Relaxed structures: Cr3Rh4

Films of Cr3Rh4 with (100) faces were cut to different thicknesses. Each has the bulk's composition, and bare surfaces. Indices refer to the conventional cell of the ordered crystal (I4/mmm). On the cubic axes of the simpler crystal in which Cr and Rh aren't told apart, (100) is of the type {110}. The in-plane lattice was held at the bulk's, and all atoms relaxed.

The (100) surface of Cr3Rh4 (I4/mmm), 3.9 Å film, relaxed in r2SCAN:
21
Lattice="25.7766 0 0 0 2.6379 0 0 0 15.6303" pbc="T T F"
Rh 1.628 1.319 6.548
Rh 8.831 1.319 6.532
Rh 16.946 1.319 6.532
Rh 24.149 1.319 6.548
Cr 5.533 1.319 6.824
Cr 20.243 1.319 6.824
Cr 12.888 1.319 6.933
Cr 0 0 7.815
Rh 3.653 0 7.815
Cr 7.235 0 7.815
Rh 10.797 0 7.815
Rh 14.98 0 7.815
Cr 18.541 0 7.815
Rh 22.123 0 7.815
Cr 12.888 1.319 8.697
Cr 5.533 1.319 8.807
Cr 20.243 1.319 8.807
Rh 1.628 1.319 9.082
Rh 8.831 1.319 9.099
Rh 16.946 1.319 9.099
Rh 24.149 1.319 9.082

The (100) surface of Cr3Rh4 (I4/mmm), 3.9 Å film, relaxed in PBEsol:
21
Lattice="25.6214 0 0 0 2.6267 0 0 0 15.6303" pbc="T T F"
Rh 8.793 1.313 6.537
Rh 16.828 1.313 6.537
Rh 1.625 1.313 6.552
Rh 23.996 1.313 6.552
Cr 5.503 1.313 6.821
Cr 20.118 1.313 6.821
Cr 12.811 1.313 6.922
Cr 0 0 7.815
Rh 3.625 0 7.815
Cr 7.198 0 7.815
Rh 10.736 0 7.815
Rh 14.885 0 7.815
Cr 18.423 0 7.815
Rh 21.997 0 7.815
Cr 12.811 1.313 8.708
Cr 5.503 1.313 8.81
Cr 20.118 1.313 8.81
Rh 1.625 1.313 9.078
Rh 8.793 1.313 9.093
Rh 16.828 1.313 9.093
Rh 23.996 1.313 9.078

The (100) surface of Cr3Rh4 (I4/mmm), 5.3 Å film, relaxed in r2SCAN (doubtful: the cells may differ in a second way, such as a distortion that only some of them made, so their differences needn't come from the stated change):
28
Lattice="25.7766 0 0 0 2.6379 0 0 0 16.9455" pbc="T T F"
Cr 12.888 1.319 5.82
Rh 8.755 1.319 6.351
Rh 17.022 1.319 6.351
Rh 11.098 0 6.729
Rh 14.679 0 6.729
Rh 1.27 1.319 7.097
Rh 24.507 1.319 7.097
Cr 5.099 1.319 7.434
Cr 20.678 1.319 7.434
Cr 7.122 0 7.585
Cr 18.654 0 7.585
Cr 12.888 1.319 8.058
Rh 3.2 0 8.194
Rh 22.577 0 8.194
Rh 9.688 1.319 8.751
Rh 16.088 1.319 8.751
Cr 0 0 8.887
Cr 5.766 1.319 9.36
Cr 20.01 1.319 9.36
Cr 7.79 0 9.511
Cr 17.987 0 9.511
Rh 11.619 0 9.849
Rh 14.158 0 9.849
Rh 1.791 1.319 10.217
Rh 23.986 1.319 10.217
Rh 4.133 0 10.595
Rh 21.643 0 10.595
Cr 0 0 11.126

The (100) surface of Cr3Rh4 (I4/mmm), 5.3 Å film, relaxed in PBEsol (doubtful: the cells may differ in a second way, such as a distortion that only some of them made, so their differences needn't come from the stated change):
28
Lattice="25.6214 0 0 0 2.6267 0 0 0 16.9455" pbc="T T F"
Cr 12.811 1.313 5.822
Rh 8.727 1.313 6.361
Rh 16.894 1.313 6.361
Rh 11.039 0 6.756
Rh 14.582 0 6.756
Rh 1.263 1.313 7.082
Rh 24.358 1.313 7.082
Cr 5.067 1.313 7.426
Cr 20.554 1.313 7.426
Cr 7.092 0 7.593
Cr 18.53 0 7.593
Cr 12.811 1.313 8.09
Rh 3.166 0 8.187
Rh 22.456 0 8.187
Rh 9.645 1.313 8.758
Rh 15.976 1.313 8.758
Cr 0 0 8.856
Cr 5.719 1.313 9.352
Cr 19.902 1.313 9.352
Cr 7.743 0 9.52
Cr 17.878 0 9.52
Rh 11.548 0 9.864
Rh 14.074 0 9.864
Rh 1.772 1.313 10.19
Rh 23.85 1.313 10.19
Rh 4.083 0 10.585
Rh 21.538 0 10.585
Cr 0 0 11.123

The (100) surface of Cr3Rh4 (I4/mmm), 6.6 Å film, spin-polarized, relaxed in r2SCAN (doubtful):
35
Lattice="25.7766 0 0 0 2.6379 0 0 0 18.2607" pbc="T T F"
Rh 1.569 1.319 6.494
Cr 5.642 1.319 6.548
Rh 8.989 1.319 6.536
Cr 12.888 1.319 6.533
Rh 16.788 1.319 6.536
Cr 20.135 1.319 6.548
Rh 24.208 1.319 6.494
Rh 3.684 0 7.454
Rh 22.093 0 7.454
Rh 11.059 0 7.66
Rh 14.718 0 7.66
Cr 0 0 7.84
Cr 7.319 0 7.787
Cr 18.457 0 7.787
Rh 1.85 1.319 9.13
Cr 5.232 1.319 9.13
Rh 9.15 1.319 9.13
Cr 12.888 1.319 9.13
Rh 16.626 1.319 9.13
Cr 20.545 1.319 9.13
Rh 23.926 1.319 9.13
Cr 0 0 10.42
Cr 7.319 0 10.474
Cr 18.457 0 10.474
Rh 11.059 0 10.601
Rh 14.718 0 10.601
Rh 3.684 0 10.807
Rh 22.093 0 10.807
Cr 5.642 1.319 11.713
Rh 8.989 1.319 11.725
Cr 12.888 1.319 11.728
Rh 16.788 1.319 11.725
Cr 20.135 1.319 11.713
Rh 1.569 1.319 11.767
Rh 24.208 1.319 11.767

The (100) surface of Cr3Rh4 (I4/mmm), 6.6 Å film, spin-polarized, relaxed in PBEsol (doubtful):
35
Lattice="25.6214 0 0 0 2.6267 0 0 0 18.2607" pbc="T T F"
Rh 1.551 1.313 6.552
Rh 8.885 1.313 6.582
Rh 16.736 1.313 6.582
Rh 24.07 1.313 6.552
Cr 12.811 1.313 6.743
Cr 5.713 1.313 6.866
Cr 19.909 1.313 6.866
Rh 3.709 0 7.523
Rh 21.912 0 7.523
Rh 11.005 0 7.698
Rh 14.616 0 7.698
Cr 7.19 0 7.861
Cr 18.432 0 7.861
Cr 0 0 7.96
Rh 1.828 1.313 9.13
Cr 5.294 1.313 9.13
Rh 9.007 1.313 9.13
Cr 12.811 1.313 9.13
Rh 16.614 1.313 9.13
Cr 20.328 1.313 9.13
Rh 23.793 1.313 9.13
Cr 0 0 10.3
Cr 7.19 0 10.399
Cr 18.432 0 10.399
Rh 11.005 0 10.562
Rh 14.616 0 10.562
Rh 3.709 0 10.738
Rh 21.912 0 10.738
Cr 5.713 1.313 11.395
Cr 19.909 1.313 11.395
Cr 12.811 1.313 11.517
Rh 1.551 1.313 11.709
Rh 8.885 1.313 11.679
Rh 16.736 1.313 11.679
Rh 24.07 1.313 11.709
